Relaxed structures: AuAg2In

In AuAg2In, every In atom was replaced by Sn, Sb or Bi. Each began in the structure of AuAg2In, and the atoms and the lattice relaxed within its symmetry.

AuAg2In (P-6m2), relaxed in PBEsol (VASP):
{"group": "P-6m2", "cell": {"a": 2.993, "c": 9.343}, "sites": [["Ag", "2h", "1/3", "2/3", 0.2561], ["Au", "1b", 0, 0, 0.5], ["In", "1a", 0, 0, 0]]}

AuAg2In (P-6m2), relaxed in PBEsol+D3(BJ) (GPAW):
{"group": "P-6m2", "cell": {"a": 2.95, "c": 9.23}, "sites": [["Ag", "2h", "1/3", "2/3", 0.2536], ["Au", "1b", 0, 0, 0.5], ["In", "1a", 0, 0, 0]]}

AuAg2In (P-6m2), relaxed in r2SCAN (VASP):
{"group": "P-6m2", "cell": {"a": 3.035, "c": 9.441}, "sites": [["Ag", "2h", "1/3", "2/3", 0.2568], ["Au", "1b", 0, 0, 0.5], ["In", "1a", 0, 0, 0]]}

AuAg2In (P-6m2), relaxed in PBE (SIESTA):
{"group": "P-6m2", "cell": {"a": 3.061, "c": 9.622}, "sites": [["Ag", "2h", "1/3", "2/3", 0.2572], ["Au", "1b", 0, 0, 0.5], ["In", "1a", 0, 0, 0]]}

AuAg2Sn (P-6m2), relaxed in PBEsol+D3(BJ) (GPAW):
{"group": "P-6m2", "cell": {"a": 2.996, "c": 9.267}, "sites": [["Ag", "2h", "1/3", "2/3", 0.2589], ["Au", "1b", 0, 0, 0.5], ["Sn", "1a", 0, 0, 0]]}

AuAg2Sn (P-6m2), relaxed in PBE (SIESTA):
{"group": "P-6m2", "cell": {"a": 3.105, "c": 9.69}, "sites": [["Ag", "2h", "1/3", "2/3", 0.2626], ["Au", "1b", 0, 0, 0.5], ["Sn", "1a", 0, 0, 0]]}

AuAg2Sb (P-6m2), relaxed in PBEsol+D3(BJ) (GPAW):
{"group": "P-6m2", "cell": {"a": 3.026, "c": 9.249}, "sites": [["Ag", "2h", "1/3", "2/3", 0.2626], ["Au", "1b", 0, 0, 0.5], ["Sb", "1a", 0, 0, 0]]}

AuAg2Sb (P-6m2), relaxed in r2SCAN (VASP):
{"group": "P-6m2", "cell": {"a": 3.134, "c": 9.42}, "sites": [["Ag", "2h", "1/3", "2/3", 0.267], ["Au", "1b", 0, 0, 0.5], ["Sb", "1a", 0, 0, 0]]}

AuAg2Sb (P-6m2), relaxed in PBE (SIESTA):
{"group": "P-6m2", "cell": {"a": 3.147, "c": 9.627}, "sites": [["Ag", "2h", "1/3", "2/3", 0.2656], ["Au", "1b", 0, 0, 0.5], ["Sb", "1a", 0, 0, 0]]}

AuAg2Bi (P-6m2), unstable to distortion according to a learned potential, relaxed in PBEsol+D3(BJ) (GPAW):
{"group": "P-6m2", "cell": {"a": 3.14, "c": 9.138}, "sites": [["Ag", "2h", "1/3", "2/3", 0.2694], ["Au", "1b", 0, 0, 0.5], ["Bi", "1a", 0, 0, 0]]}

AuAg2Bi (P-6m2), unstable to distortion according to a learned potential, relaxed in r2SCAN (VASP):
{"group": "P-6m2", "cell": {"a": 3.266, "c": 9.261}, "sites": [["Ag", "2h", "1/3", "2/3", 0.274], ["Au", "1b", 0, 0, 0.5], ["Bi", "1a", 0, 0, 0]]}

AuAg2Bi (P-6m2), unstable to distortion according to a learned potential, relaxed in PBE (SIESTA):
{"group": "P-6m2", "cell": {"a": 3.253, "c": 9.562}, "sites": [["Ag", "2h", "1/3", "2/3", 0.2721], ["Au", "1b", 0, 0, 0.5], ["Bi", "1a", 0, 0, 0]]}
